Relaxed structures: TaNbMo2

The crystal structure of TaNbMo2 was changed from P4/mmm to F-43m or Fm-3m. The composition was held, and the atoms and the lattice relaxed within each structure's symmetry.

TaNbMo2 (P4/mmm), relaxed in rMS-RPBEl (VASP):
{"group": "P4/mmm", "cell": {"a": 3.211, "c": 6.424}, "sites": [["Mo", "2h", 0.5, 0.5, 0.2502], ["Nb", "1b", 0, 0, 0.5], ["Ta", "1a", 0, 0, 0]]}

TaNbMo2 (F-43m), relaxed in r2SCAN (our DFT code):
{"group": "F-43m", "cell": {"a": 6.432}, "sites": [["Mo", "4b", 0, 0, 0.5], ["Mo", "4d", 0.25, 0.25, 0.75], ["Nb", "4c", 0.25, 0.25, 0.25], ["Ta", "4a", 0, 0, 0]]}

TaNbMo2 (F-43m), relaxed in PBEsol (our DFT code):
{"group": "F-43m", "cell": {"a": 6.387}, "sites": [["Mo", "4b", 0, 0, 0.5], ["Mo", "4d", 0.25, 0.25, 0.75], ["Nb", "4c", 0.25, 0.25, 0.25], ["Ta", "4a", 0, 0, 0]]}

TaNbMo2 (F-43m), relaxed in rMS-RPBEl (VASP):
{"group": "F-43m", "cell": {"a": 6.42}, "sites": [["Mo", "4b", 0, 0, 0.5], ["Mo", "4d", 0.25, 0.25, 0.75], ["Nb", "4c", 0.25, 0.25, 0.25], ["Ta", "4a", 0, 0, 0]]}

TaNbMo2 (F-43m), relaxed in rSCAN (GPAW):
{"group": "F-43m", "cell": {"a": 6.428}, "sites": [["Mo", "4b", 0, 0, 0.5], ["Mo", "4d", 0.25, 0.25, 0.75], ["Nb", "4c", 0.25, 0.25, 0.25], ["Ta", "4a", 0, 0, 0]]}

TaNbMo2 (Fm-3m), relaxed in r2SCAN (our DFT code):
{"group": "Fm-3m", "cell": {"a": 6.434}, "sites": [["Mo", "8c", 0.25, 0.25, 0.25], ["Nb", "4b", 0, 0, 0.5], ["Ta", "4a", 0, 0, 0]]}

TaNbMo2 (Fm-3m), relaxed in rMS-RPBEl (VASP):
{"group": "Fm-3m", "cell": {"a": 6.423}, "sites": [["Mo", "8c", 0.25, 0.25, 0.25], ["Nb", "4b", 0, 0, 0.5], ["Ta", "4a", 0, 0, 0]]}

TaNbMo2 (Fm-3m), relaxed in rSCAN (GPAW):
{"group": "Fm-3m", "cell": {"a": 6.43}, "sites": [["Mo", "8c", 0.25, 0.25, 0.25], ["Nb", "4b", 0, 0, 0.5], ["Ta", "4a", 0, 0, 0]]}
